Computed properties of BaSrAl2Nb2O10 (C2)

This crystal was modelled from SrAlNbO5 (C2/c) by replacing 50% of the Sr by Ba in an ordered pattern.

The geometry is from HSE06 (VASP, 520 eV cutoff) under symmetry constraints. Values from r2SCAN (VASP) and the machine-learned potential SevenNet-0 follow a separate relaxation.

Computing times, on virtual CPUs of a shared Intel Xeon server
Method | k-points | One run
HSE06 (VASP) | 3×3×2 | 17 min on 16 CPUs
r2SCAN (VASP) | 5×5×4 | 4 min on 6 CPUs
ωB97X (VASP) | 3×3×2 | 9.6 min on 16 CPUs
SevenNet-0 | n/a | under 1 s on 1 CPU
One run is the wall time to compute the 16-atom cell from scratch, at fixed geometry with those k-points, plus any analysis of its bands, orbitals and charges, which differs between methods. Semilocal runs correct the energies, forces and stresses of HSE06 (VASP) for a coarse k-mesh, and a single run's time leaves them out.

The HSE06 k-mesh is coarse, which can put its gap about 0.05 eV off.

The crystal is monoclinic (C2). Its primitive cell in POSCAR format:
BaSrAl2Nb2O10
1.0
3.484 -4.6065 0.0094
3.484 4.6065 0.0094
-3.1494 0 6.7815
O Al Ba Sr Nb
10 2 1 1 2
Direct
0.948 0.052 0.75
0.063 0.937 0.25
0.8986 0.297 0.1137
0.1254 0.7191 0.9049
0.703 0.1014 0.3863
0.2809 0.8746 0.5951
0.7584 0.6328 0.4012
0.2183 0.362 0.6012
0.3672 0.2416 0.0988
0.638 0.7817 0.8988
0.3115 0.6885 0.75
0.6874 0.3126 0.25
0.669 0.331 0.75
0.3299 0.6701 0.25
0.9945 0.9932 0.4962
0.0068 0.0055 0.0038

Band gap (eV): HSE06 gives 4.72, r2SCAN gives 3.57
Formation energy (eV/atom): HSE06 gives −3.093, r2SCAN gives −3.251, SevenNet-0 gives −2.912
Volume per atom (Å³): HSE06 gives 13.62, r2SCAN gives 13.69, SevenNet-0 gives 14.22
Bulk modulus (GPa): SevenNet-0 gives 111

In HSE06 the gap is indirect; the conduction edge is mainly Nb d. ωB97X typically makes a semiconductor's gap 4.2 eV too wide. The hybrid ωB97X in the program VASP disagrees on the band gap, giving 9.81 eV.

At 0 K, SevenNet-0 finds a vibration that is very soft or unstable.